Relaxed structures: SiSn

Films of SiSn were cut with (001) or (110) faces. Hydrogen caps every broken bond. The in-plane lattice was held at the bulk's, and all atoms relaxed.

SiSn (P4322), relaxed in PBEsol (VASP):
{"group": "P4_322", "cell": {"a": 5.996, "c": 5.937}, "sites": [["Si", "4a", 0, 0.2258, 0], ["Sn", "4b", 0.2273, 0.5, 0.75]]}

The (001) surface of SiSn (P4322), 11.9 Å film, hydrogen-capped, relaxed in PBEsol (VASP):
24
Lattice="5.9959 0 0 0 5.9959 0 0 0 25.3906" pbc="T T F"
H 2.216 1.862 6.222
H 0.065 3.543 6.516
H 4.03 1.299 6.873
H 5.465 5.364 6.853
Sn 1.34 2.775 7.386
Si 4.638 0.244 7.751
Sn 2.889 4.637 8.817
Si 0.101 1.391 9.188
Sn 4.599 3.108 10.434
Si 1.409 5.943 10.523
Sn 3.033 1.38 11.947
Si 0.008 4.665 11.967
Si 4.665 0.008 13.423
Sn 1.38 3.033 13.444
Si 5.943 1.409 14.867
Sn 3.108 4.599 14.957
Si 1.391 0.101 16.203
Sn 4.637 2.889 16.573
Si 0.244 4.638 17.639
Sn 2.775 1.34 18.005
H 1.299 4.03 18.518
H 5.364 5.465 18.538
H 3.543 0.065 18.875
H 1.862 2.216 19.169

The (110) surface of SiSn (P4322), 8.5 Å film, hydrogen-capped, relaxed in PBEsol (VASP):
24
Lattice="5.9374 0 0 0 8.4796 0 0 0 22.4145" pbc="T T F"
H 0.718 1.62 6.448
H 3.735 6.86 6.448
H 3.941 3.738 7.126
H 0.512 4.742 7.126
Sn 1.681 1.284 7.843
Sn 2.772 7.196 7.843
Si 3.08 3.412 8.323
Si 1.373 5.068 8.323
Sn 0.03 1.163 10.079
Sn 4.423 7.317 10.079
Si 4.484 3.289 10.221
Si 5.906 5.19 10.221
Si 1.515 0.951 12.193
Si 2.938 7.529 12.193
Sn 2.998 3.077 12.336
Sn 1.455 5.403 12.336
Si 0.111 0.828 14.091
Si 4.342 7.652 14.091
Sn 4.65 2.956 14.571
Sn 5.741 5.523 14.571
H 0.972 0.502 15.289
H 3.481 7.978 15.289
H 3.686 2.62 15.967
H 0.767 5.859 15.967
